Trigonal Ru3IrNi2 from first principles

Ru3IrNi2 was derived from Ru3PtNi2 (P3m1; itself made from Ru by substitution) by replacing Pt by Ir.

PBEsol: plane-wave DFT (our DFT code), gave the structure
HSE06: hybrid DFT (our DFT code), relaxed for itself
PET-OMat-S: machine-learned potential, relaxed for itself

Computing times, on virtual CPUs of a shared AMD EPYC server
Method | k-points | One run
PBEsol (our DFT code) | 15×15×3 | 36 s on 1 CPU
r2SCAN (our DFT code) | 15×15×3 | 34 s on 1 CPU
HSE06 (our DFT code) | 12×12×3 | 2.3 min on 4 CPUs
RPA@PBEsol (VASP) | n/a | not given
PET-OMat-S | n/a | under 1 s on 1 CPU
PBEsol+DMFT (w2dynamics) | 22×22×4 | not given
One run is the wall time to compute the 6-atom cell from scratch, at fixed geometry with those k-points, plus any analysis of its bands, orbitals and charges, which differs between methods. The RPA's time for a cell covers about twenty starts of its program, on the primitive cell and several k-meshes, which count as one run. DMFT's k-points and times are for primitive cells, which can have fewer atoms, and one run covers its bands and all the iterations of its loop.

The properties listed below are for a state with no moment on Ni. HSE06 tends to make a metal's bands too wide and its moments too large, so a GGA is often nearer to measurement. The density of states is a broadened average over interpolated bands, and can be 20% or more from the value at the Fermi level itself.

{"space_group": "P3m1 (No. 156)", "abc_angstrom": [2.667, 2.667, 12.325], "angles": [90, 90, 120], "sites": [["Ni", "1b", 0.3333, 0.6667, 0.2542], ["Ni", "1a", 0, 0, 0.4086], ["Ru", "1a", 0, 0, 0.092], ["Ru", "1a", 0, 0, 0.7493], ["Ru", "1b", 0.3333, 0.6667, 0.9217], ["Ir", "1b", 0.3333, 0.6667, 0.5741]]}

At 0 K, PBEsol finds no imaginary vibration at the zone centre. In PBEsol it is unstable against its elements. The RPA's numerical error is about 5 meV per atom in a crystal with a clear gap and 15 in one without (40 in a magnetic metal), or at times three times that, so it doesn't resolve smaller differences. Its formation energies count from magnetic elements whose own energies can be 0.1 to 0.2 eV per atom off. In RPA@PBEsol (VASP), at the PBEsol geometry and so with some strain energy, this crystal's formation energy from the elements is 0.026 eV/atom.

Formation energy (eV/atom): PBEsol gives 0.057, HSE06 gives 0.137, PET-OMat-S gives 0.052
Volume per atom (Å³): PBEsol gives 12.65, HSE06 gives 12.61, PET-OMat-S gives 13.10
Bulk modulus (GPa): PBEsol gives 304, HSE06 gives 302, PET-OMat-S gives 261
Density of states at E_F (states/eV per atom): PBEsol gives 1.28, HSE06 gives 0.68
Shear modulus (GPa): PBEsol gives 137, HSE06 gives 141, PET-OMat-S gives 126

It has no band gap in PBEsol, and the states at the Fermi level are mainly Ni d and Ru d. It has none in HSE06 either. Dynamical mean-field theory (PBEsol+DMFT in w2dynamics; U = 8.5 eV and J = 0.93 eV on Ni d; U = 4.7 eV and J = 0.62 eV on Ru d) describes the paramagnet at 600 K. Such results depend on U and J. The paramagnet is a Fermi liquid. It has a mass enhancement of 1.4 and no large unscreened d moment.